Relaxed structures: ScNbO4

Films of ScNbO4 with (110) faces were cut to different thicknesses. Each has the bulk's composition, and bare surfaces. Indices refer to the conventional cell of the ordered crystal (C2/m). The in-plane lattice was held at the bulk's, and all atoms relaxed.

ScNbO4 (C2/m), relaxed in r2SCAN+rVV10:
{"group": "C2/m", "cell": {"a": 12.84, "b": 3.894, "c": 6.837, "beta": 107.09}, "sites": [["Nb", "4i", 0.1015, 0, 0.7191], ["O", "4i", 0.0521, 0, 0.3665], ["O", "4i", 0.1299, 0.5, 0.698], ["O", "4i", 0.1356, 0, 0.9948], ["O", "4i", 0.2498, 0.5, 0.3553], ["Sc", "4i", 0.1982, 0, 0.3022]]}

The (110) surface of ScNbO4 (C2/m), 3.7 Å film, relaxed in HSE06:
12
Lattice="6.8329 0.0002 0 -1.8881 6.4421 0 0 0 15.7442" pbc="T T F"
O 4.317 1.152 6.387
O 1.477 2.41 7.003
Sc 3.665 2.96 7.235
O 5.613 3.708 7.278
O 2.531 4.688 7.436
Nb 4.432 0.177 7.885
Nb 0.513 3.907 7.86
O 0.526 5.839 8.308
O 6.164 0.377 8.467
Sc 1.28 1.125 8.51
O 3.467 1.675 8.741
O 0.628 2.933 9.357

The (110) surface of ScNbO4 (C2/m), 3.7 Å film, relaxed in PBEsol:
12
Lattice="6.8203 -0.0004 0 -1.8851 6.4348 0 0 0 15.7442" pbc="T T F"
O 4.299 1.167 6.372
O 1.471 2.395 7
Sc 3.657 2.952 7.232
O 5.592 3.702 7.285
O 2.515 4.681 7.409
Nb 4.418 0.178 7.878
Nb 0.517 3.901 7.866
O 0.535 5.833 8.335
O 6.163 0.377 8.459
Sc 1.278 1.128 8.513
O 3.465 1.685 8.744
O 0.636 2.913 9.372

The (110) surface of ScNbO4 (C2/m), 3.7 Å film, relaxed in r2SCAN:
12
Lattice="6.8546 -0.0012 0 -1.8954 6.4524 0 0 0 15.7442" pbc="T T F"
O 4.327 1.157 6.374
O 1.478 2.404 6.999
Sc 3.674 2.964 7.228
O 5.618 3.71 7.282
O 2.536 4.694 7.427
Nb 4.449 0.178 7.883
Nb 0.51 3.912 7.861
O 0.528 5.848 8.317
O 6.197 0.379 8.462
Sc 1.286 1.126 8.516
O 3.482 1.686 8.745
O 0.632 2.933 9.37

The (110) surface of ScNbO4 (C2/m), 3.7 Å film, relaxed in r2SCAN+rVV10:
12
Lattice="6.8354 -0.0006 0 -1.8895 6.4331 0 0 0 15.7442" pbc="T T F"
O 4.319 1.153 6.374
O 1.472 2.391 6.999
Sc 3.662 2.955 7.22
O 5.598 3.707 7.274
O 2.524 4.68 7.417
Nb 4.438 0.178 7.886
Nb 0.508 3.9 7.858
O 0.532 5.831 8.327
O 6.184 0.371 8.47
Sc 1.284 1.123 8.525
O 3.474 1.687 8.745
O 0.627 2.926 9.37

The (110) surface of ScNbO4 (C2/m), 7.4 Å film, relaxed in HSE06:
24
Lattice="6.8329 0.0002 0 -1.8881 6.4421 0 0 0 19.4546" pbc="T T F"
O 4.213 1.194 6.473
O 1.526 2.535 7.027
Sc 3.663 2.997 7.187
O 5.629 3.75 7.168
O 2.593 4.774 7.379
Nb 0.501 4.012 7.747
Nb 4.506 0.166 7.945
O 0.484 5.93 8.063
O 6.272 0.481 8.237
Sc 1.302 1.138 8.551
O 3.519 1.854 8.834
O 0.561 3.207 9.38
O 2.496 6.141 10.074
O 1.425 1.052 10.621
Sc 3.642 1.768 10.903
O 5.505 2.425 11.218
O 2.573 3.418 11.392
Nb 0.439 2.74 11.51
Nb 2.555 5.336 11.708
O 0.464 4.575 12.076
O 4.261 5.598 12.286
Sc -0.606 6.351 12.268
O 3.419 0.371 12.428
O 0.732 1.712 12.982

The (110) surface of ScNbO4 (C2/m), 7.4 Å film, relaxed in PBEsol:
24
Lattice="6.8203 -0.0004 0 -1.8851 6.4348 0 0 0 19.4546" pbc="T T F"
O 4.195 1.212 6.459
O 1.52 2.524 7.022
Sc 3.652 2.998 7.192
O 5.603 3.748 7.174
O 2.569 4.772 7.358
Nb 0.503 4.009 7.753
Nb 4.483 0.174 7.943
O 0.476 5.934 8.075
O 6.264 0.485 8.237
Sc 1.297 1.147 8.555
O 3.507 1.863 8.834
O 0.566 3.195 9.395
O 2.484 6.142 10.06
O 1.429 1.04 10.621
Sc 3.639 1.755 10.899
O 5.492 2.417 11.217
O 2.575 3.403 11.38
Nb 0.453 2.728 11.512
Nb 2.548 5.328 11.702
O 0.482 4.565 12.096
O 4.268 5.589 12.28
Sc -0.602 6.339 12.263
O 3.416 0.378 12.432
O 0.741 1.69 12.995

The (110) surface of ScNbO4 (C2/m), 7.4 Å film, relaxed in r2SCAN:
24
Lattice="6.8546 -0.0012 0 -1.8954 6.4524 0 0 0 19.4546" pbc="T T F"
O 4.224 1.203 6.457
O 1.524 2.537 7.013
Sc 3.669 3.006 7.179
O 5.63 3.756 7.172
O 2.598 4.785 7.37
Nb 0.497 4.019 7.744
Nb 4.52 0.171 7.941
O 0.48 5.945 8.06
O 6.299 0.491 8.237
Sc 1.309 1.144 8.551
O 3.522 1.867 8.83
O 0.569 3.206 9.387
O 2.495 6.156 10.068
O 1.438 1.043 10.624
Sc 3.651 1.765 10.903
O 5.516 2.418 11.217
O 2.584 3.417 11.395
Nb 0.439 2.738 11.514
Nb 2.568 5.343 11.71
O 0.466 4.577 12.084
O 4.289 5.605 12.282
Sc -0.605 6.356 12.275
O 3.436 0.373 12.441
O 0.736 1.707 12.998

The (110) surface of ScNbO4 (C2/m), 7.4 Å film, relaxed in r2SCAN+rVV10:
24
Lattice="6.8354 -0.0006 0 -1.8895 6.4331 0 0 0 19.4546" pbc="T T F"
O 4.215 1.201 6.454
O 1.514 2.526 7.01
Sc 3.656 3.001 7.176
O 5.607 3.753 7.176
O 2.584 4.771 7.369
Nb 0.495 4.009 7.746
Nb 4.503 0.175 7.943
O 0.479 5.933 8.066
O 6.28 0.489 8.25
Sc 1.303 1.147 8.558
O 3.509 1.867 8.828
O 0.575 3.195 9.388
O 2.482 6.139 10.067
O 1.437 1.034 10.627
Sc 3.643 1.754 10.897
O 5.501 2.411 11.205
O 2.578 3.402 11.388
Nb 0.443 2.726 11.512
Nb 2.562 5.325 11.709
O 0.473 4.564 12.086
O 4.285 5.581 12.279
Sc -0.599 6.334 12.279
O 3.433 0.375 12.445
O 0.732 1.7 13

The (110) surface of ScNbO4 (C2/m), 11.1 Å film, relaxed in HSE06:
36
Lattice="6.8329 0.0002 0 -1.8881 6.4421 0 0 0 23.165" pbc="T T F"
O 4.227 1.195 6.505
O 1.508 2.567 6.995
O 5.617 3.788 7.104
Sc 3.646 3.015 7.152
O 2.581 4.799 7.416
Nb 0.48 4.055 7.698
Nb 4.488 0.188 8.003
O 0.447 5.965 8.038
O 6.252 0.507 8.316
Sc 1.29 1.185 8.556
O 3.485 1.916 8.808
O 0.518 3.231 9.33
O 2.357 6.249 10.13
O 1.465 1.193 10.646
Sc 3.634 1.79 10.852
O 5.503 2.481 11.199
O 2.618 3.501 11.315
Nb 0.418 2.836 11.409
Nb 2.638 5.333 11.756
O 0.439 4.668 11.85
O 4.387 5.688 11.966
Sc -0.578 6.379 12.313
O 3.48 0.534 12.519
O 0.699 1.921 13.035
O 2.539 4.939 13.835
O -0.428 6.253 14.357
Sc 3.655 0.542 14.609
O 5.526 1.22 14.849
O 2.609 2.205 15.127
Nb 0.457 1.54 15.162
Nb 2.576 4.114 15.467
O 0.475 3.37 15.749
Sc -0.59 5.154 16.013
O 4.273 4.382 16.061
O 1.549 5.602 16.17
O 0.718 0.532 16.66

The (110) surface of ScNbO4 (C2/m), 11.1 Å film, relaxed in PBEsol:
36
Lattice="6.8203 -0.0004 0 -1.8851 6.4348 0 0 0 23.165" pbc="T T F"
O 4.2 1.217 6.491
O 1.496 2.559 6.995
O 5.583 3.79 7.107
Sc 3.628 3.02 7.157
O 2.55 4.804 7.392
Nb 0.474 4.057 7.703
Nb 4.458 0.2 8.001
O 0.432 5.974 8.052
O 6.236 0.518 8.319
Sc 1.277 1.199 8.563
O 3.467 1.931 8.811
O 0.512 3.229 9.344
O 2.343 6.246 10.114
O 1.464 1.185 10.648
Sc 3.627 1.787 10.851
O 5.483 2.472 11.205
O 2.608 3.49 11.306
Nb 0.428 2.826 11.414
Nb 2.622 5.333 11.751
O 0.442 4.669 11.859
O 4.388 5.687 11.96
Sc -0.577 6.372 12.314
O 3.472 0.539 12.517
O 0.708 1.913 13.051
O 2.538 4.931 13.821
O -0.416 6.228 14.354
Sc 3.658 0.526 14.602
O 5.52 1.207 14.846
O 2.618 2.186 15.113
Nb 0.478 1.525 15.164
Nb 2.577 4.103 15.462
O 0.5 3.356 15.773
Sc -0.578 5.14 16.008
O 4.287 4.369 16.058
O 1.555 5.601 16.17
O 0.735 0.508 16.674

The (110) surface of ScNbO4 (C2/m), 11.1 Å film, relaxed in r2SCAN:
36
Lattice="6.8546 -0.0012 0 -1.8954 6.4524 0 0 0 23.165" pbc="T T F"
O 4.235 1.207 6.485
O 1.504 2.572 6.979
Sc 3.65 3.027 7.141
O 5.614 3.798 7.1
O 2.583 4.814 7.403
Nb 0.472 4.066 7.69
Nb 4.5 0.195 7.995
O 0.441 5.984 8.032
O 6.275 0.52 8.315
Sc 1.293 1.195 8.552
O 3.488 1.934 8.803
O 0.518 3.237 9.332
O 2.356 6.261 10.118
O 1.471 1.19 10.644
Sc 3.642 1.795 10.85
O 5.51 2.477 11.203
O 2.625 3.505 11.312
Nb 0.418 2.836 11.411
Nb 2.647 5.346 11.754
O 0.44 4.677 11.853
O 4.409 5.703 11.962
Sc -0.577 6.386 12.315
O 3.489 0.539 12.521
O 0.708 1.921 13.047
O 2.546 4.944 13.833
O -0.423 6.248 14.362
Sc 3.668 0.534 14.613
O 5.54 1.208 14.85
O 2.624 2.197 15.133
Nb 0.46 1.534 15.17
Nb 2.593 4.115 15.475
O 0.482 3.367 15.762
Sc -0.585 5.154 16.023
O 4.305 4.382 16.065
O 1.561 5.609 16.186
O 0.725 0.522 16.68

The (110) surface of ScNbO4 (C2/m), 11.1 Å film, relaxed in r2SCAN+rVV10:
36
Lattice="6.8354 -0.0006 0 -1.8895 6.4331 0 0 0 23.165" pbc="T T F"
O 4.224 1.203 6.487
O 1.491 2.56 6.981
Sc 3.636 3.021 7.141
O 5.589 3.794 7.106
O 2.568 4.798 7.407
Nb 0.467 4.055 7.696
Nb 4.482 0.197 8.001
O 0.438 5.971 8.04
O 6.256 0.517 8.331
Sc 1.286 1.195 8.561
O 3.475 1.934 8.804
O 0.516 3.228 9.338
O 2.343 6.241 10.117
O 1.467 1.183 10.646
Sc 3.631 1.79 10.848
O 5.491 2.471 11.208
O 2.614 3.491 11.31
Nb 0.42 2.827 11.412
Nb 2.637 5.331 11.753
O 0.443 4.667 11.855
O 4.401 5.686 11.957
Sc -0.575 6.367 12.317
O 3.48 0.541 12.519
O 0.714 1.916 13.048
O 2.541 4.93 13.827
O -0.418 6.223 14.361
Sc 3.66 0.529 14.604
O 5.526 1.207 14.834
O 2.619 2.186 15.125
Nb 0.465 1.527 15.164
Nb 2.59 4.102 15.469
O 0.489 3.36 15.758
Sc -0.579 5.137 16.024
O 4.303 4.362 16.059
O 1.566 5.597 16.184
O 0.723 0.521 16.678
